Relaxed structures: ZnCdGeSiO6

A uniaxial stress strained ZnCdGeSiO6 along [0001]. Positive strain is tensile. Indices refer to the conventional cell of the ordered crystal (R3). The atoms and the rest of the lattice relaxed, so that the only stress is the imposed one.

ZnCdGeSiO6 (R3), relaxed in r2SCAN (VASP):
{"group": "R3", "cell": {"a": 4.953, "c": 14.42}, "sites": [["Cd", "3a", 0, 0, 0.6332], ["Ge", "3a", 0, 0, 0.84], ["O", "9b", 0.0385, 0.6979, 0.7614], ["O", "9b", 0.0755, 0.3568, 0.9036], ["Si", "3a", 0, 0, 0.1604], ["Zn", "3a", 0, 0, 0.3712]]}

ZnCdGeSiO6 (R3), relaxed in PBEsol (VASP):
{"group": "R3", "cell": {"a": 4.961, "c": 14.386}, "sites": [["Cd", "3a", 0, 0, 0.6328], ["Ge", "3a", 0, 0, 0.8401], ["O", "9b", 0.0385, 0.6982, 0.761], ["O", "9b", 0.0752, 0.3573, 0.9041], ["Si", "3a", 0, 0, 0.1603], ["Zn", "3a", 0, 0, 0.3716]]}

ZnCdGeSiO6 (R3), +1% uniaxial strain along [0001], relaxed in r2SCAN (VASP):
{"group": "R3", "cell": {"a": 4.945, "c": 14.565}, "sites": [["Cd", "3a", 0, 0, 0.3661], ["Ge", "3a", 0, 0, 0.1604], ["O", "9b", 0.0072, 0.6349, 0.5717], ["O", "9b", 0.0231, 0.4075, 0.4306], ["Si", "3a", 0, 0, 0.8392], ["Zn", "3a", 0, 0, 0.6274]]}

ZnCdGeSiO6 (R3), +1% uniaxial strain along [0001], relaxed in PBEsol (VASP):
{"group": "R3", "cell": {"a": 4.953, "c": 14.53}, "sites": [["Cd", "3a", 0, 0, 0.6335], ["Ge", "3a", 0, 0, 0.8398], ["O", "9b", 0.0389, 0.6987, 0.7611], ["O", "9b", 0.0739, 0.357, 0.9033], ["Si", "3a", 0, 0, 0.1606], ["Zn", "3a", 0, 0, 0.3728]]}

ZnCdGeSiO6 (R3), +2% uniaxial strain along [0001], relaxed in r2SCAN (VASP):
{"group": "R3", "cell": {"a": 4.94, "c": 14.71}, "sites": [["Cd", "3a", 0, 0, 0.3655], ["Ge", "3a", 0, 0, 0.1607], ["O", "9b", 0.0073, 0.6339, 0.5717], ["O", "9b", 0.0227, 0.4055, 0.4318], ["Si", "3a", 0, 0, 0.8388], ["Zn", "3a", 0, 0, 0.6244]]}

ZnCdGeSiO6 (R3), +2% uniaxial strain along [0001], relaxed in PBEsol (VASP):
{"group": "R3", "cell": {"a": 4.947, "c": 14.674}, "sites": [["Cd", "3a", 0, 0, 0.3659], ["Ge", "3a", 0, 0, 0.1605], ["O", "9b", 0.007, 0.6339, 0.5722], ["O", "9b", 0.0232, 0.4055, 0.4311], ["Si", "3a", 0, 0, 0.8391], ["Zn", "3a", 0, 0, 0.6247]]}

ZnCdGeSiO6 (R3), +3% uniaxial strain along [0001], relaxed in r2SCAN (VASP):
{"group": "R3", "cell": {"a": 4.937, "c": 14.854}, "sites": [["Cd", "3a", 0, 0, 0.635], ["Ge", "3a", 0, 0, 0.8389], ["O", "9b", 0.0415, 0.7009, 0.7614], ["O", "9b", 0.0696, 0.3555, 0.9001], ["Si", "3a", 0, 0, 0.1615], ["Zn", "3a", 0, 0, 0.3799]]}

ZnCdGeSiO6 (R3), +3% uniaxial strain along [0001], relaxed in PBEsol (VASP):
{"group": "R3", "cell": {"a": 4.944, "c": 14.818}, "sites": [["Cd", "3a", 0, 0, 0.3654], ["Ge", "3a", 0, 0, 0.1609], ["O", "9b", 0.0071, 0.6323, 0.5724], ["O", "9b", 0.0227, 0.403, 0.4325], ["Si", "3a", 0, 0, 0.8387], ["Zn", "3a", 0, 0, 0.6203]]}

ZnCdGeSiO6 (R3), +3% uniaxial strain along [0001], other dimensions held, relaxed in r2SCAN (VASP):
{"group": "R3", "cell": {"a": 4.953, "c": 14.854}, "sites": [["Cd", "3a", 0, 0, 0.3653], ["Ge", "3a", 0, 0, 0.1611], ["O", "9b", 0.0073, 0.6318, 0.5721], ["O", "9b", 0.0221, 0.4024, 0.4336], ["Si", "3a", 0, 0, 0.8384], ["Zn", "3a", 0, 0, 0.6179]]}

ZnCdGeSiO6 (R3), +3% uniaxial strain along [0001], other dimensions held, relaxed in PBEsol (VASP):
{"group": "R3", "cell": {"a": 4.961, "c": 14.818}, "sites": [["Cd", "3a", 0, 0, 0.6342], ["Ge", "3a", 0, 0, 0.8391], ["O", "9b", 0.0419, 0.7015, 0.7608], ["O", "9b", 0.0692, 0.3559, 0.9004], ["Si", "3a", 0, 0, 0.1614], ["Zn", "3a", 0, 0, 0.3818]]}
